Relaxed structures: Pb2TiSnO6

Shear strain was applied to Pb2TiSnO6 between [001] and [010]. The strain is the decrease of the right angle between them, in hundredths of a radian. Indices refer to the conventional cell of the ordered crystal (Amm2). Only the atoms relaxed in the strained cells.

Pb2TiSnO6 (Amm2), +2.25% shear strain between [001] and [010], relaxed in PBE (GPAW):
{"group": "Pm", "cell": {"a": 5.83, "b": 3.992, "c": 5.963, "beta": 94.74}, "sites": [["O", "1a", 0.506, 0, 0.4951], ["O", "1a", 0.9888, 0, 0.0271], ["O", "1b", 0.2539, 0.5, 0.2685], ["O", "1b", 0.2615, 0.5, 0.7541], ["O", "1b", 0.7417, 0.5, 0.7385], ["O", "1b", 0.7553, 0.5, 0.2427], ["Pb", "1a", 0.0808, 0, 0.4534], ["Pb", "1a", 0.5283, 0, 0.9045], ["Sn", "1b", 0.0217, 0.5, 0.9777], ["Ti", "1b", 0.5521, 0.5, 0.4483]]}

Pb2TiSnO6 (Amm2), +4.5% shear strain between [001] and [010], relaxed in PBE (GPAW):
{"group": "Pm", "cell": {"a": 5.764, "b": 3.992, "c": 6.029, "beta": 94.75}, "sites": [["O", "1a", 0.5069, 0, 0.4961], ["O", "1a", 0.9945, 0, 0.0306], ["O", "1b", 0.2527, 0.5, 0.2709], ["O", "1b", 0.2644, 0.5, 0.758], ["O", "1b", 0.7447, 0.5, 0.7362], ["O", "1b", 0.7556, 0.5, 0.2428], ["Pb", "1a", 0.075, 0, 0.4485], ["Pb", "1a", 0.5232, 0, 0.8996], ["Sn", "1b", 0.0211, 0.5, 0.9784], ["Ti", "1b", 0.5521, 0.5, 0.4485]]}

Pb2TiSnO6 (Amm2), +6.75% shear strain between [001] and [010], relaxed in PBE (GPAW):
{"group": "Pm", "cell": {"a": 5.698, "b": 3.992, "c": 6.095, "beta": 94.75}, "sites": [["O", "1a", 0.5078, 0, 0.4971], ["O", "1a", 0.9991, 0, 0.0332], ["O", "1b", 0.2519, 0.5, 0.2727], ["O", "1b", 0.2658, 0.5, 0.7607], ["O", "1b", 0.7471, 0.5, 0.7346], ["O", "1b", 0.756, 0.5, 0.243], ["Pb", "1a", 0.0702, 0, 0.4448], ["Pb", "1a", 0.5197, 0, 0.8956], ["Sn", "1b", 0.0204, 0.5, 0.9793], ["Ti", "1b", 0.5521, 0.5, 0.4488]]}
